Relaxed structures: ScRu

In ScRu, a fraction x of the Ru atoms was replaced by Al. Every composition used one cell of 8 atoms with 4 of these sites, and the atoms and the lattice relaxed.

Sc4AlRu3 (Im-3m), relaxed in PBE (VASP):
{"group": "Im-3m", "cell": {"a": 6.502}, "sites": [["Al", "2a", 0, 0, 0], ["Ru", "6b", 0, 0, 0.5], ["Sc", "8c", 0.25, 0.25, 0.25]]}

Sc4AlRu3 (Im-3m), relaxed in r2SCAN (our DFT code):
{"group": "Im-3m", "cell": {"a": 6.473}, "sites": [["Al", "2a", 0, 0, 0], ["Ru", "6b", 0, 0, 0.5], ["Sc", "8c", 0.25, 0.25, 0.25]]}

Sc2AlRu (P4/mmm), relaxed in PBEsol (our DFT code):
{"group": "P4/mmm", "cell": {"a": 4.527, "c": 3.36}, "sites": [["Al", "1a", 0, 0, 0], ["Ru", "1c", 0.5, 0.5, 0], ["Sc", "2e", 0, 0.5, 0.5]]}

Sc2AlRu (P4/mmm), relaxed in PBE (VASP):
{"group": "P4/mmm", "cell": {"a": 4.584, "c": 3.398}, "sites": [["Al", "1a", 0, 0, 0], ["Ru", "1c", 0.5, 0.5, 0], ["Sc", "2e", 0, 0.5, 0.5]]}

Sc2AlRu (P4/mmm), relaxed in r2SCAN (our DFT code):
{"group": "P4/mmm", "cell": {"a": 4.565, "c": 3.388}, "sites": [["Al", "1a", 0, 0, 0], ["Ru", "1c", 0.5, 0.5, 0], ["Sc", "2e", 0, 0.5, 0.5]]}

Sc4Al3Ru (Im-3m), relaxed in PBE (VASP):
{"group": "Im-3m", "cell": {"a": 6.677}, "sites": [["Al", "6b", 0, 0, 0.5], ["Ru", "2a", 0, 0, 0], ["Sc", "8c", 0.25, 0.25, 0.25]]}

Sc4Al3Ru (Im-3m), relaxed in r2SCAN (our DFT code):
{"group": "Im-3m", "cell": {"a": 6.656}, "sites": [["Al", "6b", 0, 0, 0.5], ["Ru", "2a", 0, 0, 0], ["Sc", "8c", 0.25, 0.25, 0.25]]}
